Relaxed structures: MgGeN2

A uniaxial stress strained MgGeN2 along [0001]. Positive strain is tensile. Indices refer to the conventional cell of the ordered crystal (P3m1). The atoms and the rest of the lattice relaxed, so that the only stress is the imposed one.

MgGeN2 (P3m1), relaxed in AM05 (VASP):
{"group": "P3m1", "cell": {"a": 3.209, "c": 5.373}, "sites": [["Ge", "1c", "2/3", "1/3", 0.0278], ["Mg", "1a", 0, 0, 0.4884], ["N", "1a", 0, 0, 0.8894], ["N", "1c", "2/3", "1/3", 0.3544]]}

MgGeN2 (P3m1), -1% uniaxial strain along [0001], relaxed in r2SCAN (VASP):
{"group": "P3m1", "cell": {"a": 3.215, "c": 5.299}, "sites": [["Ge", "1c", "2/3", "1/3", 0.026], ["Mg", "1a", 0, 0, 0.4877], ["N", "1a", 0, 0, 0.8891], ["N", "1c", "2/3", "1/3", 0.3572]]}

MgGeN2 (P3m1), -1% uniaxial strain along [0001], relaxed in PBEsol (Quantum ESPRESSO):
{"group": "P3m1", "cell": {"a": 3.216, "c": 5.316}, "sites": [["Ge", "1c", "2/3", "1/3", 0.0259], ["Mg", "1a", 0, 0, 0.4885], ["N", "1a", 0, 0, 0.8891], ["N", "1c", "2/3", "1/3", 0.3565]]}

MgGeN2 (P3m1), -1% uniaxial strain along [0001], relaxed in AM05 (VASP):
{"group": "P3m1", "cell": {"a": 3.216, "c": 5.32}, "sites": [["Ge", "1c", "2/3", "1/3", 0.0266], ["Mg", "1a", 0, 0, 0.488], ["N", "1a", 0, 0, 0.8893], ["N", "1c", "2/3", "1/3", 0.3561]]}

MgGeN2 (P3m1), -2% uniaxial strain along [0001], relaxed in r2SCAN (VASP):
{"group": "P3m1", "cell": {"a": 3.222, "c": 5.245}, "sites": [["Ge", "1c", "2/3", "1/3", 0.0249], ["Mg", "1a", 0, 0, 0.487], ["N", "1a", 0, 0, 0.8891], ["N", "1c", "2/3", "1/3", 0.359]]}

MgGeN2 (P3m1), -2% uniaxial strain along [0001], relaxed in PBEsol (Quantum ESPRESSO):
{"group": "P3m1", "cell": {"a": 3.223, "c": 5.262}, "sites": [["Ge", "1c", "2/3", "1/3", 0.0247], ["Mg", "1a", 0, 0, 0.4878], ["N", "1a", 0, 0, 0.8892], ["N", "1c", "2/3", "1/3", 0.3583]]}

MgGeN2 (P3m1), -2% uniaxial strain along [0001], relaxed in AM05 (VASP):
{"group": "P3m1", "cell": {"a": 3.223, "c": 5.266}, "sites": [["Ge", "1c", "2/3", "1/3", 0.0255], ["Mg", "1a", 0, 0, 0.4873], ["N", "1a", 0, 0, 0.8893], ["N", "1c", "2/3", "1/3", 0.3579]]}

MgGeN2 (P3m1), -3% uniaxial strain along [0001], relaxed in r2SCAN (VASP):
{"group": "P3m1", "cell": {"a": 3.229, "c": 5.192}, "sites": [["Ge", "1c", "2/3", "1/3", 0.0236], ["Mg", "1a", 0, 0, 0.4863], ["N", "1a", 0, 0, 0.8893], ["N", "1c", "2/3", "1/3", 0.3608]]}

MgGeN2 (P3m1), -3% uniaxial strain along [0001], relaxed in PBEsol (Quantum ESPRESSO):
{"group": "P3m1", "cell": {"a": 3.23, "c": 5.208}, "sites": [["Ge", "1c", "2/3", "1/3", 0.0235], ["Mg", "1a", 0, 0, 0.4869], ["N", "1a", 0, 0, 0.8894], ["N", "1c", "2/3", "1/3", 0.3602]]}

MgGeN2 (P3m1), -3% uniaxial strain along [0001], relaxed in AM05 (VASP):
{"group": "P3m1", "cell": {"a": 3.23, "c": 5.212}, "sites": [["Ge", "1c", "2/3", "1/3", 0.0242], ["Mg", "1a", 0, 0, 0.4865], ["N", "1a", 0, 0, 0.8895], ["N", "1c", "2/3", "1/3", 0.3598]]}

MgGeN2 (P3m1), -3% uniaxial strain along [0001], other dimensions held, relaxed in r2SCAN (VASP):
{"group": "P3m1", "cell": {"a": 3.209, "c": 5.192}, "sites": [["Ge", "1c", "2/3", "1/3", 0.0237], ["Mg", "1a", 0, 0, 0.4872], ["N", "1a", 0, 0, 0.8888], ["N", "1c", "2/3", "1/3", 0.3603]]}

MgGeN2 (P3m1), -3% uniaxial strain along [0001], other dimensions held, relaxed in PBEsol (Quantum ESPRESSO):
{"group": "P3m1", "cell": {"a": 3.209, "c": 5.208}, "sites": [["Ge", "1c", "2/3", "1/3", 0.0236], ["Mg", "1a", 0, 0, 0.4879], ["N", "1a", 0, 0, 0.8889], ["N", "1c", "2/3", "1/3", 0.3596]]}

MgGeN2 (P3m1), -3% uniaxial strain along [0001], other dimensions held, relaxed in AM05 (VASP):
{"group": "P3m1", "cell": {"a": 3.209, "c": 5.212}, "sites": [["Ge", "1c", "2/3", "1/3", 0.0243], ["Mg", "1a", 0, 0, 0.4875], ["N", "1a", 0, 0, 0.889], ["N", "1c", "2/3", "1/3", 0.3593]]}
